Relaxed structures: Ti3Mo2Al

Hydrostatic pressure was applied to Ti3Mo2Al. The atoms and the lattice relaxed at each pressure.

Ti3Mo2Al (P4/mmm), relaxed in LDA (GPAW):
{"group": "P4/mmm", "cell": {"a": 3.171, "c": 9.043}, "sites": [["Al", "1d", 0.5, 0.5, 0.5], ["Mo", "2h", 0.5, 0.5, 0.1721], ["Ti", "1a", 0, 0, 0], ["Ti", "2g", 0, 0, 0.3219]]}

Ti3Mo2Al (P4/mmm), relaxed in r2SCAN+SOC (our DFT code):
{"group": "P4/mmm", "cell": {"a": 3.229, "c": 9.205}, "sites": [["Al", "1d", 0.5, 0.5, 0.5], ["Mo", "2h", 0.5, 0.5, 0.1727], ["Ti", "1a", 0, 0, 0], ["Ti", "2g", 0, 0, 0.3214]]}

Ti3Mo2Al (P4/mmm), relaxed in optB88-vdW (SIESTA):
{"group": "P4/mmm", "cell": {"a": 3.24, "c": 9.243}, "sites": [["Al", "1d", 0.5, 0.5, 0.5], ["Mo", "2h", 0.5, 0.5, 0.1722], ["Ti", "1a", 0, 0, 0], ["Ti", "2g", 0, 0, 0.3213]]}

Ti3Mo2Al (P4/mmm), at 4 GPa, relaxed in r2SCAN (our DFT code):
{"group": "P4/mmm", "cell": {"a": 3.205, "c": 9.113}, "sites": [["Al", "1d", 0.5, 0.5, 0.5], ["Mo", "2h", 0.5, 0.5, 0.173], ["Ti", "1a", 0, 0, 0], ["Ti", "2g", 0, 0, 0.3228]]}

Ti3Mo2Al (P4/mmm), at 4 GPa, relaxed in PBEsol (Quantum ESPRESSO):
{"group": "P4/mmm", "cell": {"a": 3.178, "c": 9.034}, "sites": [["Al", "1d", 0.5, 0.5, 0.5], ["Mo", "2h", 0.5, 0.5, 0.1724], ["Ti", "1a", 0, 0, 0], ["Ti", "2g", 0, 0, 0.3229]]}

Ti3Mo2Al (P4/mmm), at 4 GPa, relaxed in LDA (GPAW):
{"group": "P4/mmm", "cell": {"a": 3.149, "c": 8.962}, "sites": [["Al", "1d", 0.5, 0.5, 0.5], ["Mo", "2h", 0.5, 0.5, 0.1723], ["Ti", "1a", 0, 0, 0], ["Ti", "2g", 0, 0, 0.3233]]}

Ti3Mo2Al (P4/mmm), at 4 GPa, relaxed in r2SCAN+SOC (our DFT code):
{"group": "P4/mmm", "cell": {"a": 3.203, "c": 9.121}, "sites": [["Al", "1d", 0.5, 0.5, 0.5], ["Mo", "2h", 0.5, 0.5, 0.1729], ["Ti", "1a", 0, 0, 0], ["Ti", "2g", 0, 0, 0.3229]]}

Ti3Mo2Al (P4/mmm), at 4 GPa, relaxed in HSE06 (our DFT code):
{"group": "P4/mmm", "cell": {"a": 3.198, "c": 9.125}, "sites": [["Al", "1d", 0.5, 0.5, 0.5], ["Mo", "2h", 0.5, 0.5, 0.1741], ["Ti", "1a", 0, 0, 0], ["Ti", "2g", 0, 0, 0.3194]]}

Ti3Mo2Al (P4/mmm), at 4 GPa, relaxed in optB88-vdW (SIESTA):
{"group": "P4/mmm", "cell": {"a": 3.214, "c": 9.149}, "sites": [["Al", "1d", 0.5, 0.5, 0.5], ["Mo", "2h", 0.5, 0.5, 0.1724], ["Ti", "1a", 0, 0, 0], ["Ti", "2g", 0, 0, 0.3229]]}

Ti3Mo2Al (P4/mmm), at 8 GPa, relaxed in r2SCAN (our DFT code):
{"group": "P4/mmm", "cell": {"a": 3.183, "c": 9.034}, "sites": [["Al", "1d", 0.5, 0.5, 0.5], ["Mo", "2h", 0.5, 0.5, 0.1731], ["Ti", "1a", 0, 0, 0], ["Ti", "2g", 0, 0, 0.3239]]}

Ti3Mo2Al (P4/mmm), at 8 GPa, relaxed in PBEsol (Quantum ESPRESSO):
{"group": "P4/mmm", "cell": {"a": 3.156, "c": 8.959}, "sites": [["Al", "1d", 0.5, 0.5, 0.5], ["Mo", "2h", 0.5, 0.5, 0.1725], ["Ti", "1a", 0, 0, 0], ["Ti", "2g", 0, 0, 0.3241]]}

Ti3Mo2Al (P4/mmm), at 8 GPa, relaxed in LDA (GPAW):
{"group": "P4/mmm", "cell": {"a": 3.128, "c": 8.891}, "sites": [["Al", "1d", 0.5, 0.5, 0.5], ["Mo", "2h", 0.5, 0.5, 0.1725], ["Ti", "1a", 0, 0, 0], ["Ti", "2g", 0, 0, 0.3245]]}

Ti3Mo2Al (P4/mmm), at 8 GPa, relaxed in r2SCAN+SOC (our DFT code):
{"group": "P4/mmm", "cell": {"a": 3.18, "c": 9.046}, "sites": [["Al", "1d", 0.5, 0.5, 0.5], ["Mo", "2h", 0.5, 0.5, 0.1731], ["Ti", "1a", 0, 0, 0], ["Ti", "2g", 0, 0, 0.324]]}

Ti3Mo2Al (P4/mmm), at 8 GPa, relaxed in HSE06 (our DFT code):
{"group": "P4/mmm", "cell": {"a": 3.176, "c": 9.052}, "sites": [["Al", "1d", 0.5, 0.5, 0.5], ["Mo", "2h", 0.5, 0.5, 0.1742], ["Ti", "1a", 0, 0, 0], ["Ti", "2g", 0, 0, 0.3208]]}

Ti3Mo2Al (P4/mmm), at 8 GPa, relaxed in optB88-vdW (SIESTA):
{"group": "P4/mmm", "cell": {"a": 3.191, "c": 9.061}, "sites": [["Al", "1d", 0.5, 0.5, 0.5], ["Mo", "2h", 0.5, 0.5, 0.1727], ["Ti", "1a", 0, 0, 0], ["Ti", "2g", 0, 0, 0.3244]]}

Ti3Mo2Al (P4/mmm), at 12 GPa, relaxed in r2SCAN (our DFT code):
{"group": "P4/mmm", "cell": {"a": 3.162, "c": 8.963}, "sites": [["Al", "1d", 0.5, 0.5, 0.5], ["Mo", "2h", 0.5, 0.5, 0.1732], ["Ti", "1a", 0, 0, 0], ["Ti", "2g", 0, 0, 0.3249]]}

Ti3Mo2Al (P4/mmm), at 12 GPa, relaxed in PBEsol (Quantum ESPRESSO):
{"group": "P4/mmm", "cell": {"a": 3.135, "c": 8.89}, "sites": [["Al", "1d", 0.5, 0.5, 0.5], ["Mo", "2h", 0.5, 0.5, 0.1727], ["Ti", "1a", 0, 0, 0], ["Ti", "2g", 0, 0, 0.3252]]}

Ti3Mo2Al (P4/mmm), at 12 GPa, relaxed in LDA (GPAW):
{"group": "P4/mmm", "cell": {"a": 3.108, "c": 8.824}, "sites": [["Al", "1d", 0.5, 0.5, 0.5], ["Mo", "2h", 0.5, 0.5, 0.1726], ["Ti", "1a", 0, 0, 0], ["Ti", "2g", 0, 0, 0.3256]]}

Ti3Mo2Al (P4/mmm), at 12 GPa, relaxed in r2SCAN+SOC (our DFT code):
{"group": "P4/mmm", "cell": {"a": 3.159, "c": 8.977}, "sites": [["Al", "1d", 0.5, 0.5, 0.5], ["Mo", "2h", 0.5, 0.5, 0.1732], ["Ti", "1a", 0, 0, 0], ["Ti", "2g", 0, 0, 0.3251]]}

Ti3Mo2Al (P4/mmm), at 12 GPa, relaxed in HSE06 (our DFT code):
{"group": "P4/mmm", "cell": {"a": 3.155, "c": 8.983}, "sites": [["Al", "1d", 0.5, 0.5, 0.5], ["Mo", "2h", 0.5, 0.5, 0.1742], ["Ti", "1a", 0, 0, 0], ["Ti", "2g", 0, 0, 0.3219]]}

Ti3Mo2Al (P4/mmm), at 12 GPa, relaxed in optB88-vdW (SIESTA):
{"group": "P4/mmm", "cell": {"a": 3.169, "c": 8.991}, "sites": [["Al", "1d", 0.5, 0.5, 0.5], ["Mo", "2h", 0.5, 0.5, 0.1729], ["Ti", "1a", 0, 0, 0], ["Ti", "2g", 0, 0, 0.3256]]}
